Relaxed structures: TiCo2Sn

In TiCo2Sn, one Co atom in 16 was replaced by Zn or Pd. All runs used one cell of 32 atoms, in which the atoms and the lattice relaxed.

Zn substituting for Co in TiCo2Sn (Fm-3m), 1 in 16, spin-polarized, relaxed in PBEsol (VASP):
{"group": "F-43m", "cell": {"a": 12.05}, "sites": [["Co", "4b", 0, 0, 0.5], ["Co", "4c", 0.25, 0.25, 0.25], ["Co", "4d", 0.25, 0.25, 0.75], ["Co", "24f", 0, 0, 0.2491], ["Co", "24g", 0.0002, 0.25, 0.75], ["Sn", "16e", 0.1243, 0.1243, 0.6243], ["Sn", "16e", 0.1271, 0.1271, 0.1271], ["Ti", "16e", 0.1243, 0.1243, 0.3757], ["Ti", "16e", 0.1275, 0.1275, 0.8725], ["Zn", "4a", 0, 0, 0]]}

Pd substituting for Co in TiCo2Sn (Fm-3m), 1 in 16, spin-polarized, relaxed in PBEsol (VASP):
{"group": "F-43m", "cell": {"a": 12.061}, "sites": [["Co", "4b", 0, 0, 0.5], ["Co", "4c", 0.25, 0.25, 0.25], ["Co", "4d", 0.25, 0.25, 0.75], ["Co", "24f", 0, 0, 0.2507], ["Co", "24g", 0.0007, 0.25, 0.75], ["Pd", "4a", 0, 0, 0], ["Sn", "16e", 0.1242, 0.1242, 0.6242], ["Sn", "16e", 0.1273, 0.1273, 0.1273], ["Ti", "16e", 0.1242, 0.1242, 0.3758], ["Ti", "16e", 0.1279, 0.1279, 0.8721]]}
